Monoclinic CoNiCu10 from first principles

CoNiCu10 was built from NiCu5 (C2/m) by replacing 50% of the Ni by Co in an ordered pattern.

How was it computed?
Our DFT code relaxed the cell in r2SCAN, with our DFT code's soft PAW datasets, plane waves to 500 eV, Gaussian smearing of 0.1 eV. A copy was also relaxed with the hybrid HSE06 (our DFT code) and PBEsol (our DFT code).

Computing times, on virtual CPUs of a shared AMD EPYC server
Method | k-points | One run
r2SCAN (our DFT code) | 7×5×5 | 2.1 min on 2 CPUs
PBEsol (our DFT code) | 7×5×5 | 1.9 min on 1 CPU
r2SCAN+rVV10 (our DFT code) | 7×5×5 | 87 s on 2 CPUs
mBEEF (VASP) | 7×5×5 | not given
HSE06 (our DFT code) | 7×5×5 | 1.9 min on 16 CPUs
PBEsol+DMFT (w2dynamics) | 8×6×6 | not given
One run is the wall time to compute the 12-atom cell from scratch, at fixed geometry with those k-points, plus any analysis of its bands, orbitals and charges, which differs between methods. DMFT's k-points and times are for primitive cells, which can have fewer atoms, and one run covers its bands and all the iterations of its loop.

r2SCAN tends to overstate a metal's moments. HSE06 tends to make a metal's bands too wide and its moments too large, so a GGA is often nearer to measurement. Bulk CoNiCu10 was computed with parallel spins. At its relaxed geometry under PBEsol, the lower of two antiparallel starts ends within 15 meV per magnetic atom, so the true order is left open. That test may not hold for r2SCAN, which finds much larger moments.

What does the calculation predict?
Method | Formation energy (eV/atom) | Spin moment per atom (μB) | Volume per atom (Å³) | Bulk modulus (GPa)
r2SCAN | 0.049 | 0.16 | 11.37 | n/a
HSE06 | 0.022 | 0.17 | 11.88 | n/a
PBEsol | 0.059 | 0.11 | 11.13 | 177

It has no band gap in r2SCAN. It has none in HSE06 either. Dynamical mean-field theory (PBEsol+DMFT in w2dynamics; U = 7.3 eV and J = 0.88 eV on Co d; U = 8.5 eV and J = 0.93 eV on Ni d) describes the paramagnet at 600 K. Such results depend on U and J. The paramagnet is a metal whose quasiparticles are damped, so its mass enhancement is rough. It has a mass enhancement of 2.7 and unscreened d moments of up to 1.2 μB.

What is known of its stability?
At 0 K, r2SCAN finds no imaginary vibration at the zone centre. In r2SCAN it is unstable against its elements.

Where are the atoms?
The crystal is monoclinic (C2/m). Its primitive cell in POSCAR format:
CoNiCu10
1.0
-4.3556 0 -0.0013
0.7691 -3.7948 4.126
0.7691 3.7948 4.126
Co Ni Cu
1 1 10
Direct
0 0 0
0.5 0.5 0.5
0.747 0.2509 0.2509
0.253 0.7491 0.7491
0.5 0.1682 0.8318
0 0.6657 0.3343
0.5 0.8318 0.1682
0 0.3343 0.6657
0.7502 0.5823 0.9144
0.2498 0.0856 0.4177
0.7502 0.9144 0.5823
0.2498 0.4177 0.0856